Relaxed structures: Ni6BiSb

In Ni6BiSb, every Bi atom was replaced by Fe, As or Ta. Each began in the structure of Ni6BiSb, and the atoms and the lattice relaxed within its symmetry.

Ni6BiSb (Cmmm), relaxed in vdW-DF2 (VASP) (doubtful: it relaxed to a cell whose proportions differ from the given one's by over 8%):
{"group": "Cmmm", "cell": {"a": 5.522, "b": 7.254, "c": 6.027}, "sites": [["Bi", "2b", 0, 0.5, 0], ["Ni", "2a", 0, 0, 0], ["Ni", "2c", 0, 0.5, 0.5], ["Ni", "8m", 0.25, 0.25, 0.2683], ["Sb", "2d", 0, 0, 0.5]]}

Ni6FeSb (Cmmm), spin-polarized, relaxed in PBEsol (our DFT code):
{"group": "Cmmm", "cell": {"a": 5.088, "b": 7.052, "c": 5.136}, "sites": [["Fe", "2b", 0, 0.5, 0], ["Ni", "2a", 0, 0, 0], ["Ni", "2c", 0, 0.5, 0.5], ["Ni", "8m", 0.25, 0.25, 0.2387], ["Sb", "2d", 0, 0, 0.5]]}

Ni6FeSb (Cmmm), spin-polarized, relaxed in vdW-DF2 (VASP):
{"group": "Cmmm", "cell": {"a": 5.31, "b": 7.322, "c": 5.393}, "sites": [["Fe", "2b", 0, 0.5, 0], ["Ni", "2a", 0, 0, 0], ["Ni", "2c", 0, 0.5, 0.5], ["Ni", "8m", 0.25, 0.25, 0.2354], ["Sb", "2d", 0, 0, 0.5]]}

Ni6FeSb (Cmmm), spin-polarized, relaxed in HSE06 (our DFT code) (doubtful):
{"group": "Cmmm", "cell": {"a": 5.281, "b": 6.949, "c": 5.335}, "sites": [["Fe", "2b", 0, 0.5, 0], ["Ni", "2a", 0, 0, 0], ["Ni", "2c", 0, 0.5, 0.5], ["Ni", "8m", 0.25, 0.25, 0.242], ["Sb", "2d", 0, 0, 0.5]]}

Ni6SbAs (Cmmm), unstable to distortion according to a learned potential, relaxed in PBEsol (our DFT code):
{"group": "Cmmm", "cell": {"a": 5.139, "b": 7.087, "c": 5.176}, "sites": [["As", "2b", 0, 0.5, 0], ["Ni", "2a", 0, 0, 0], ["Ni", "2c", 0, 0.5, 0.5], ["Ni", "8m", 0.25, 0.25, 0.2407], ["Sb", "2d", 0, 0, 0.5]]}

Ni6TaSb (Cmmm), relaxed in PBEsol (our DFT code):
{"group": "Cmmm", "cell": {"a": 5.15, "b": 7.312, "c": 5.154}, "sites": [["Ni", "2a", 0, 0, 0], ["Ni", "2c", 0, 0.5, 0.5], ["Ni", "8m", 0.25, 0.25, 0.2471], ["Sb", "2d", 0, 0, 0.5], ["Ta", "2b", 0, 0.5, 0]]}

Ni6TaSb (Cmmm), relaxed in vdW-DF2 (VASP):
{"group": "Cmmm", "cell": {"a": 5.367, "b": 7.582, "c": 5.389}, "sites": [["Ni", "2a", 0, 0, 0], ["Ni", "2c", 0, 0.5, 0.5], ["Ni", "8m", 0.25, 0.25, 0.2433], ["Sb", "2d", 0, 0, 0.5], ["Ta", "2b", 0, 0.5, 0]]}

Ni6TaSb (Cmmm), relaxed in HSE06 (our DFT code):
{"group": "Cmmm", "cell": {"a": 5.172, "b": 7.298, "c": 5.157}, "sites": [["Ni", "2a", 0, 0, 0], ["Ni", "2c", 0, 0.5, 0.5], ["Ni", "8m", 0.25, 0.25, 0.2482], ["Sb", "2d", 0, 0, 0.5], ["Ta", "2b", 0, 0.5, 0]]}

Ni6TaSb (Cmmm), held on the lattice of Ni6BiSb, relaxed in r2SCAN (our DFT code):
{"group": "Cmmm", "cell": {"a": 5.326, "b": 7.303, "c": 5.369}, "sites": [["Ni", "2a", 0, 0, 0], ["Ni", "2c", 0, 0.5, 0.5], ["Ni", "8m", 0.25, 0.25, 0.2455], ["Sb", "2d", 0, 0, 0.5], ["Ta", "2b", 0, 0.5, 0]]}

Ni6TaSb (Cmmm), held on the lattice of Ni6BiSb, relaxed in PBEsol (our DFT code):
{"group": "Cmmm", "cell": {"a": 5.297, "b": 7.308, "c": 5.332}, "sites": [["Ni", "2a", 0, 0, 0], ["Ni", "2c", 0, 0.5, 0.5], ["Ni", "8m", 0.25, 0.25, 0.2455], ["Sb", "2d", 0, 0, 0.5], ["Ta", "2b", 0, 0.5, 0]]}

Ni6TaSb (Cmmm), held on the lattice of Ni6BiSb, relaxed in vdW-DF2 (VASP) (doubtful: it relaxed to a cell whose proportions differ from the given one's by over 8%):
{"group": "Cmmm", "cell": {"a": 5.523, "b": 7.269, "c": 6.015}, "sites": [["Ni", "2a", 0, 0, 0], ["Ni", "2c", 0, 0.5, 0.5], ["Ni", "8m", 0.25, 0.25, 0.2325], ["Sb", "2d", 0, 0, 0.5], ["Ta", "2b", 0, 0.5, 0]]}

Ni6TaSb (Cmmm), held on the lattice of Ni6BiSb, relaxed in HSE06 (our DFT code) (doubtful: it relaxed to a cell whose proportions differ from the given one's by over 8%):
{"group": "Cmmm", "cell": {"a": 5.527, "b": 6.68, "c": 5.615}, "sites": [["Ni", "2a", 0, 0, 0], ["Ni", "2c", 0, 0.5, 0.5], ["Ni", "8m", 0.25, 0.25, 0.2481], ["Sb", "2d", 0, 0, 0.5], ["Ta", "2b", 0, 0.5, 0]]}
